Crystal record: HfIn5 (Cmmm)

This crystal was modelled from HfAl5 (Cmmm) by replacing Al by In.

How was it computed?
r2SCAN: meta-GGA DFT (our DFT code), gave the structure
PBEsol: plane-wave DFT (our DFT code), relaxed for itself
RPA@r2SCAN: random-phase approximation (VASP), at the r2SCAN geometry

Computing times, on virtual CPUs of a shared AMD EPYC server
Method | k-points | One run
r2SCAN (our DFT code) | 9×9×9 | 1.7 min on 1 CPU
r2SCAN (VASP) | 9×9×9 | not given
PBEsol (our DFT code) | 9×9×9 | 54 s on 1 CPU
LAK (VASP) | 9×9×9 | not given
HSE06 (our DFT code) | 7×7×7 | 44 s on 6 CPUs
RPA@r2SCAN (VASP) | n/a | not given
One run is the wall time to compute the 6-atom cell from scratch, at fixed geometry with those k-points, plus any analysis of its bands, orbitals and charges, which differs between methods. The RPA's time for a cell covers about twenty starts of its program, on the primitive cell and several k-meshes, which count as one run.

A machine-learned potential finds that this structure, once disturbed, distorts and gains at least 56 meV per atom. The RPA's numerical error is about 5 meV per atom in a crystal with a clear gap and 15 in one without, or at times three times that, so it doesn't resolve smaller differences. The density of states is a broadened average over interpolated bands, and can be 20% or more from the value at the Fermi level itself.

Where are the atoms?
data_HfIn5
_symmetry_space_group_name_H-M 'Cmmm'
_symmetry_Int_Tables_number 65
_cell_length_a 4.382
_cell_length_b 14.854
_cell_length_c 4.333
_cell_angle_alpha 90
_cell_angle_beta 90
_cell_angle_gamma 90
loop_
_atom_site_label
_atom_site_fract_x
_atom_site_fract_y
_atom_site_fract_z
In1 0 0.5 0.5
In2 0 0.3476 0
In3 0 0.1666 0.5
Hf1 0 0 0

What is known of its stability?
At 0 K, r2SCAN finds no imaginary vibration at the zone centre, though PBEsol finds it unstable against strain.

What does the calculation predict?
Property | r2SCAN | PBEsol | RPA@r2SCAN
Formation energy (eV/atom) | −0.021 | −0.009 | 0.015
Volume per atom (Å³) | 23.50 | 22.93 | n/a
Density of states at E_F (states/eV per atom) | 0.49 | 0.54 | n/a
Highest phonon at Γ (cm⁻¹) | 152 | 151 | n/a

It has no band gap in r2SCAN, and the states at the Fermi level are mainly In p and Hf d. It has none in HSE06 either.